Computed properties of Ca6Pt2Au (P-31m)

Ca6Pt2Au was built from Sr6Pt2Au (P-31m) by replacing Sr by Ca.

How was it computed?
The geometry is from PBEsol (VASP, 500 eV cutoff) under symmetry constraints. Values from the machine-learned potential PET-OMat-S and r2SCAN (VASP) follow a separate relaxation.

Computing times, on virtual CPUs of a shared Intel Xeon server
Method | k-points | One run
PBEsol (VASP) | 5×5×5 | 59 s on 4 CPUs
r2SCAN (VASP) | 5×5×5 | 82 s on 12 CPUs
PET-OMat-S | n/a | under 1 s on 1 CPU
One run is the wall time to compute the 9-atom cell from scratch, at fixed geometry with those k-points, plus any analysis of its bands, orbitals and charges, which differs between methods.

The density of states is a broadened average over interpolated bands, and can be 20% or more from the value at the Fermi level itself.

Where are the atoms?
The crystal is trigonal (P-31m). Its primitive cell in fractional coordinates:
a, b, c = 7.003, 7.003, 6.66 Å; α, β, γ = 90°, 90°, 120°
Ca 0.3401 0 0.2403
Ca 0.6599 0 0.7597
Ca 0 0.3401 0.2403
Ca 0 0.6599 0.7597
Ca 0.6599 0.6599 0.2403
Ca 0.3401 0.3401 0.7597
Pt 0.3333 0.6667 0
Pt 0.6667 0.3333 0
Au 0 0 0.5

What does the calculation predict?
Property | PBEsol | PET-OMat-S | r2SCAN
Formation energy (eV/atom) | −0.583 | −0.644 | −0.684
Volume per atom (Å³) | 31.43 | 32.87 | 32.49
Bulk modulus (GPa) | n/a | 25 | n/a
Density of states at E_F (states/eV per atom) | 0.57 | n/a | 0.53

It has no band gap in PBEsol.

What is known of its stability?
At 0 K, PET-OMat-S finds no imaginary vibration in a supercell of 72 atoms.